Relaxed structures: Ca2AuGa

One point defect at a time was put into Ca2AuGa: Ga vacancy; Ga interstitial; He interstitial. The perfect cell has 32 atoms. Its lattice was held, and the atoms relaxed.

A neutral Ga vacancy in Ca2AuGa (Fm-3m), 32-atom cell, relaxed in r2SCAN:
{"group": "Fm-3m", "cell": {"a": 14.503}, "sites": [["Au", "8c", 0.25, 0.25, 0.25], ["Au", "24e", 0, 0, 0.2501], ["Ca", "32f", 0.1248, 0.1248, 0.1248], ["Ca", "32f", 0.1251, 0.1251, 0.3749], ["Ga", "4a", 0, 0, 0], ["Ga", "24d", 0, 0.25, 0.25]]}

A neutral Ga vacancy in Ca2AuGa (Fm-3m), 32-atom cell, relaxed in PBEsol:
{"group": "Fm-3m", "cell": {"a": 14.359}, "sites": [["Au", "8c", 0.25, 0.25, 0.25], ["Au", "24e", 0, 0, 0.2484], ["Ca", "32f", 0.1245, 0.1245, 0.3755], ["Ca", "32f", 0.1249, 0.1249, 0.1249], ["Ga", "4a", 0, 0, 0], ["Ga", "24d", 0, 0.25, 0.25]]}

A neutral Ga interstitial in Ca2AuGa (Fm-3m), 32-atom cell, relaxed in r2SCAN:
33
Lattice="0 7.2515 7.2515 7.2515 0 7.2515 7.2515 7.2515 0" pbc="T T T"
Ca 5.448 5.351 1.745
Ca 1.64 1.866 1.843
Ga 6.851 7.357 3.584
Ga 3.434 3.649 3.742
Au 7.266 3.64 3.738
Ga 0.717 4.342 4.133
Ca 5.397 1.772 5.289
Ca 9.079 5.453 5.297
Ca 8.971 8.936 5.394
Ca 5.512 5.374 5.465
Ca 2.353 5.979 5.572
Ca 5.344 8.97 5.975
Ga 7.586 11.212 6.906
Ga 10.802 7.176 7.054
Au 10.643 10.884 7.077
Au 7.258 14.269 7.077
Ga 7.407 3.781 7.158
Au 10.669 3.666 7.312
Au 7.291 7.044 7.312
Ga 3.689 7.314 7.803
Ca 12.605 8.979 8.441
Ca 8.977 9.073 8.996
Ca 5.492 5.265 9.095
Ca 9.241 5.615 9.057
Ca 5.537 9.163 9.213
Ca 9.024 12.649 9.152
Au 3.664 7.29 10.671
Au 11.27 7.644 10.815
Au 13.566 9.94 10.817
Ga 10.983 10.477 10.835
Ga 7.275 7.06 10.994
Ca 12.562 12.597 12.646
Ca 9 9.137 12.716

A neutral Ga interstitial in Ca2AuGa (Fm-3m), 32-atom cell, relaxed in PBEsol:
33
Lattice="0 7.1796 7.1796 7.1796 0 7.1796 7.1796 7.1796 0" pbc="T T T"
Ca 5.394 5.292 1.724
Ca 1.621 1.847 1.832
Ga 6.798 7.263 3.538
Ga 3.419 3.606 3.707
Au 7.195 3.605 3.704
Ga 0.713 4.303 4.082
Ca 5.352 1.762 5.243
Ca 8.991 5.401 5.23
Ca 8.871 8.847 5.337
Ca 5.453 5.323 5.414
Ca 2.333 5.923 5.511
Ca 5.284 8.874 5.917
Ga 7.512 11.102 6.848
Ga 10.689 7.1 6.974
Au 10.53 10.778 7.007
Au 7.189 14.12 7.007
Ga 7.352 3.762 7.101
Au 10.549 3.635 7.241
Au 7.225 6.96 7.241
Ga 3.649 7.239 7.734
Ca 12.478 8.889 8.348
Ca 8.882 8.984 8.904
Ca 5.436 5.211 9.011
Ca 9.161 5.571 8.984
Ca 5.487 9.077 9.114
Ca 8.936 12.525 9.07
Au 3.639 7.229 10.584
Au 11.148 7.559 10.687
Au 13.422 9.832 10.708
Ga 10.853 10.388 10.718
Ga 7.195 7.009 10.887
Ca 12.437 12.461 12.516
Ca 8.913 9.043 12.594

A neutral He interstitial in Ca2AuGa (Fm-3m), 32-atom cell, relaxed in r2SCAN:
33
Lattice="0 7.2515 7.2515 7.2515 0 7.2515 7.2515 7.2515 0" pbc="T T T"
Ca 1.832 1.821 1.815
Ca 5.459 5.47 1.805
Ga 3.788 3.626 3.599
Au 3.643 7.274 3.642
Ga 7.274 7.286 3.621
He 1.468 3.626 5.064
Ca 5.472 1.801 5.432
Ca 9.065 5.372 5.412
Ca 5.472 5.45 5.432
Ca 5.468 9.073 5.43
Ca 1.89 5.597 5.489
Ca 9.142 8.906 5.489
Au 3.645 3.626 7.244
Au 7.294 7.229 7.241
Ga 10.88 7.161 7.227
Au 0.043 7.274 7.241
Ga 3.629 7.342 7.227
Ga 7.23 3.626 7.311
Au 3.668 10.877 7.267
Ga 7.253 10.877 7.386
Ca 5.384 5.524 8.983
Ca 12.636 8.979 8.983
Ca 9.083 5.43 9.066
Ca 5.459 9.033 9.057
Ca 9.085 9.052 9.071
Ca 9.085 12.702 9.071
Au 6.915 3.626 10.511
Au 7.177 10.877 10.775
Ga 10.963 10.877 10.828
Ga 7.274 7.217 10.873
Au 10.895 14.48 10.893
Ca 9.065 9.131 12.664
Ca 12.719 12.681 12.682

A neutral He interstitial in Ca2AuGa (Fm-3m), 32-atom cell, relaxed in PBEsol:
33
Lattice="0 7.1796 7.1796 7.1796 0 7.1796 7.1796 7.1796 0" pbc="T T T"
Ca 1.808 1.804 1.796
Ca 5.394 5.413 1.779
Ga 3.723 3.59 3.55
Ga 7.184 7.188 3.564
He 1.576 3.59 5.139
Ca 5.403 1.785 5.376
Ca 8.972 5.321 5.354
Ca 5.403 5.394 5.376
Ca 1.841 5.563 5.404
Ca 9.021 8.796 5.404
Ca 5.414 8.982 5.37
Au 3.633 3.59 7.192
Ga 7.159 3.59 7.219
Ga 10.772 7.105 7.155
Au 7.206 7.153 7.177
Ga 3.592 7.255 7.155
Au 3.63 10.769 7.188
Ga 7.161 10.769 7.284
Ca 5.346 5.445 8.909
Ca 12.526 8.914 8.909
Ca 8.988 5.375 8.975
Ca 5.394 8.946 8.958
Ca 8.992 8.968 8.965
Ca 8.992 12.571 8.965
Au 6.924 3.59 10.487
Ga 7.184 7.171 10.743
Au 7.112 10.769 10.679
Ga 10.838 10.769 10.724
Au 10.791 7.207 10.768
Au 10.791 14.332 10.768
Ca 8.972 9.039 12.534
Ca 12.593 12.557 12.55
Au 7.206 7.206 14.357
